Relaxed structures: CrFe5Al2

In CrFe5Al2, every Al atom was replaced by Si, Ga, In or Tl. Each began in the structure of CrFe5Al2, and the atoms and the lattice relaxed within its symmetry.

CrFe5Ga2 (I4/mmm), spin-polarized, relaxed in r2SCAN (doubtful):
{"group": "I4/mmm", "cell": {"a": 4.313, "c": 10.587}, "sites": [["Cr", "2a", 0, 0, 0], ["Fe", "2b", 0, 0, 0.5], ["Fe", "8g", 0, 0.5, 0.1195], ["Ga", "4e", 0, 0, 0.2501]]}

CrFe5In2 (I4/mmm), spin-polarized, relaxed in r2SCAN (doubtful):
{"group": "I4/mmm", "cell": {"a": 4.456, "c": 11.709}, "sites": [["Cr", "2a", 0, 0, 0], ["Fe", "2b", 0, 0, 0.5], ["Fe", "8g", 0, 0.5, 0.1029], ["In", "4e", 0, 0, 0.2526]]}

CrFe5Tl2 (I4/mmm), spin-polarized, relaxed in r2SCAN (doubtful):
{"group": "I4/mmm", "cell": {"a": 4.538, "c": 11.866}, "sites": [["Cr", "2a", 0, 0, 0], ["Fe", "2b", 0, 0, 0.5], ["Fe", "8g", 0, 0.5, 0.0992], ["Tl", "4e", 0, 0, 0.2521]]}

CrFe5Si2 (I4/mmm), held on the lattice of CrFe5Al2, spin-polarized, relaxed in PBEsol (doubtful):
{"group": "I4/mmm", "cell": {"a": 3.938, "c": 11.323}, "sites": [["Cr", "2a", 0, 0, 0], ["Fe", "2b", 0, 0, 0.5], ["Fe", "8g", 0, 0.5, 0.1307], ["Si", "4e", 0, 0, 0.2518]]}
